Relaxed structures: Ca2CuO2Cl2

Films of Ca2CuO2Cl2 with (100) faces were cut to different thicknesses. Each has the bulk's composition, and bare surfaces. The in-plane lattice was held at the bulk's, and all atoms relaxed.

Ca2CuO2Cl2 (I4/mmm), relaxed in PBE (SIESTA):
{"group": "I4/mmm", "cell": {"a": 3.899, "c": 15.321}, "sites": [["Ca", "4e", 0, 0, 0.3966], ["Cl", "4e", 0, 0, 0.1819], ["Cu", "2a", 0, 0, 0], ["O", "4c", 0, 0.5, 0]]}

The (100) surface of Ca2CuO2Cl2 (I4/mmm), 3.8 Å film, relaxed in PBEsol (Quantum ESPRESSO):
14
Lattice="14.8855 0 0 0 3.827 0 0 0 14.9149" pbc="T T F"
Cu 7.443 1.913 5.62
O 7.443 0 5.657
Cl 4.199 1.913 6.064
Cl 10.686 1.913 6.064
Ca 5.791 0 7.217
Ca 9.094 0 7.217
O 0 0 7.385
O 7.443 1.913 7.53
Ca 1.652 1.913 7.698
Ca 13.234 1.913 7.698
Cl 3.244 0 8.851
Cl 11.642 0 8.851
Cu 0 0 9.294
O 0 1.913 9.258

The (100) surface of Ca2CuO2Cl2 (I4/mmm), 3.8 Å film, relaxed in PBE (SIESTA):
14
Lattice="15.3175 0 0 0 3.8992 0 0 0 14.9149" pbc="T T F"
Cu 7.659 1.95 5.546
O 7.659 0 5.608
Cl 4.346 1.95 6.043
Cl 10.972 1.95 6.043
Ca 5.976 0 7.173
Ca 9.341 0 7.173
O 0 0 7.413
O 7.659 1.95 7.502
Ca 1.682 1.95 7.742
Ca 13.635 1.95 7.742
Cl 3.313 0 8.872
Cl 12.005 0 8.872
O 0 1.95 9.306
Cu 0 0 9.369

The (100) surface of Ca2CuO2Cl2 (I4/mmm), 5.7 Å film, relaxed in PBEsol (Quantum ESPRESSO):
21
Lattice="14.8855 0 0 0 3.827 0 0 0 16.8297" pbc="T T F"
O 0 0 6.419
Cl 4.346 1.913 6.423
Cl 10.54 1.913 6.423
Cu 7.443 1.913 6.513
O 7.443 0 6.643
Ca 1.603 1.913 6.665
Ca 13.282 1.913 6.665
Cu 0 0 8.415
Cl 2.611 0 8.415
Ca 5.851 0 8.415
Ca 9.035 0 8.415
Cl 12.275 0 8.415
O 0 1.913 8.415
O 7.443 1.913 8.415
O 7.443 0 10.187
Ca 1.603 1.913 10.165
Ca 13.282 1.913 10.165
Cu 7.443 1.913 10.316
O 0 0 10.41
Cl 4.346 1.913 10.406
Cl 10.54 1.913 10.406

The (100) surface of Ca2CuO2Cl2 (I4/mmm), 5.7 Å film, relaxed in PBE (SIESTA):
21
Lattice="15.3175 0 0 0 3.8992 0 0 0 16.8297" pbc="T T F"
O 0 0 6.374
Cl 4.433 1.95 6.372
Cl 10.885 1.95 6.372
Cu 7.659 1.95 6.453
O 7.659 0 6.617
Ca 1.635 1.95 6.638
Ca 13.683 1.95 6.638
Cu 0 0 8.415
Cl 2.666 0 8.415
Ca 6.035 0 8.415
Ca 9.282 0 8.415
Cl 12.651 0 8.415
O 0 1.95 8.415
O 7.659 1.95 8.415
O 7.659 0 10.212
Ca 1.635 1.95 10.192
Ca 13.683 1.95 10.192
Cu 7.659 1.95 10.377
O 0 0 10.456
Cl 4.433 1.95 10.457
Cl 10.885 1.95 10.457

The (100) surface of Ca2CuO2Cl2 (I4/mmm), 7.7 Å film, relaxed in PBEsol (Quantum ESPRESSO):
28
Lattice="14.8855 0 0 0 3.827 0 0 0 18.7446" pbc="T T F"
Cu 7.443 1.913 5.988
O 7.443 0 6.103
Cl 4.242 1.913 6.371
Cl 10.644 1.913 6.371
O 0 0 6.899
Ca 1.559 1.913 7.169
Ca 13.326 1.913 7.169
Ca 5.858 0 7.769
Ca 9.028 0 7.769
O 7.443 1.913 7.959
Cl 2.608 0 8.826
Cl 12.277 0 8.826
Cu 0 0 8.888
O 0 1.913 8.895
O 7.443 0 9.85
Cl 4.834 1.913 9.919
Cu 7.443 1.913 9.856
Cl 10.051 1.913 9.919
O 0 0 10.785
Ca 1.585 1.913 10.976
Ca 13.3 1.913 10.976
Ca 5.883 0 11.575
Ca 9.002 0 11.575
O 7.443 1.913 11.845
Cl 3.201 0 12.374
Cl 11.684 0 12.374
O 0 1.913 12.642
Cu 0 0 12.756

The (100) surface of Ca2CuO2Cl2 (I4/mmm), 7.7 Å film, relaxed in PBE (SIESTA):
28
Lattice="15.3175 0 0 0 3.8992 0 0 0 18.7446" pbc="T T F"
Cu 7.659 1.95 5.808
O 7.659 0 5.962
Cl 4.315 1.95 6.315
Cl 11.002 1.95 6.315
O 0 0 6.93
Ca 1.592 1.95 7.211
Ca 13.726 1.95 7.211
Ca 6.052 0 7.664
Ca 9.265 0 7.664
O 7.659 1.95 7.839
Cl 2.652 0 8.888
Cl 12.665 0 8.888
Cu 0 0 8.966
O 0 1.95 8.963
O 7.659 0 9.781
Cu 7.659 1.95 9.779
Cl 5.006 1.95 9.857
Cl 10.311 1.95 9.857
O 0 0 10.905
Ca 1.606 1.95 11.081
Ca 13.711 1.95 11.081
Ca 6.067 0 11.534
Ca 9.25 0 11.534
O 7.659 1.95 11.814
Cl 3.344 0 12.429
Cl 11.974 0 12.429
O 0 1.95 12.782
Cu 0 0 12.936

The (100) surface of Ca2CuO2Cl2 (I4/mmm), 9.6 Å film, relaxed in PBEsol (Quantum ESPRESSO):
35
Lattice="14.8855 0 0 0 3.827 0 0 0 20.6595" pbc="T T F"
O 0 0 6.424
Cl 4.404 1.913 6.455
Cu 7.443 1.913 6.491
Cl 10.482 1.913 6.455
O 7.443 0 6.625
Ca 1.608 1.913 6.743
Ca 13.278 1.913 6.743
Ca 5.858 0 8.286
Ca 9.027 0 8.286
Cu 0 0 8.389
O 0 1.913 8.414
O 7.443 1.913 8.425
Cl 2.661 0 8.51
Cl 12.225 0 8.51
O 0 0 10.33
O 7.443 0 10.33
Ca 1.561 1.913 10.33
Cl 4.697 1.913 10.33
Cu 7.443 1.913 10.33
Cl 10.189 1.913 10.33
Ca 13.324 1.913 10.33
Cl 2.661 0 12.149
Cl 12.225 0 12.149
O 0 1.913 12.245
O 7.443 1.913 12.235
Cu 0 0 12.271
Ca 5.858 0 12.373
Ca 9.027 0 12.373
Ca 1.608 1.913 13.916
Ca 13.278 1.913 13.916
O 7.443 0 14.034
O 0 0 14.236
Cl 4.404 1.913 14.205
Cu 7.443 1.913 14.168
Cl 10.482 1.913 14.205

The (100) surface of Ca2CuO2Cl2 (I4/mmm), 9.6 Å film, relaxed in PBE (SIESTA):
35
Lattice="15.3175 0 0 0 3.8992 0 0 0 20.6595" pbc="T T F"
O 0 0 6.349
Cl 4.499 1.95 6.383
Cu 7.659 1.95 6.392
Cl 10.818 1.95 6.383
O 7.659 0 6.569
Ca 1.643 1.95 6.688
Ca 13.675 1.95 6.688
Ca 6.045 0 8.253
Ca 9.273 0 8.253
Cu 0 0 8.353
O 0 1.95 8.376
O 7.659 1.95 8.381
Cl 2.717 0 8.487
Cl 12.6 0 8.487
O 0 0 10.33
O 7.659 0 10.33
Ca 1.582 1.95 10.33
Cl 4.857 1.95 10.33
Cu 7.659 1.95 10.33
Cl 10.46 1.95 10.33
Ca 13.736 1.95 10.33
Cl 2.717 0 12.172
Cl 12.6 0 12.172
Cu 0 0 12.306
O 0 1.95 12.283
O 7.659 1.95 12.278
Ca 6.045 0 12.406
Ca 9.273 0 12.406
Ca 1.643 1.95 13.972
Ca 13.675 1.95 13.972
O 7.659 0 14.091
O 0 0 14.311
Cl 4.499 1.95 14.277
Cu 7.659 1.95 14.267
Cl 10.818 1.95 14.277
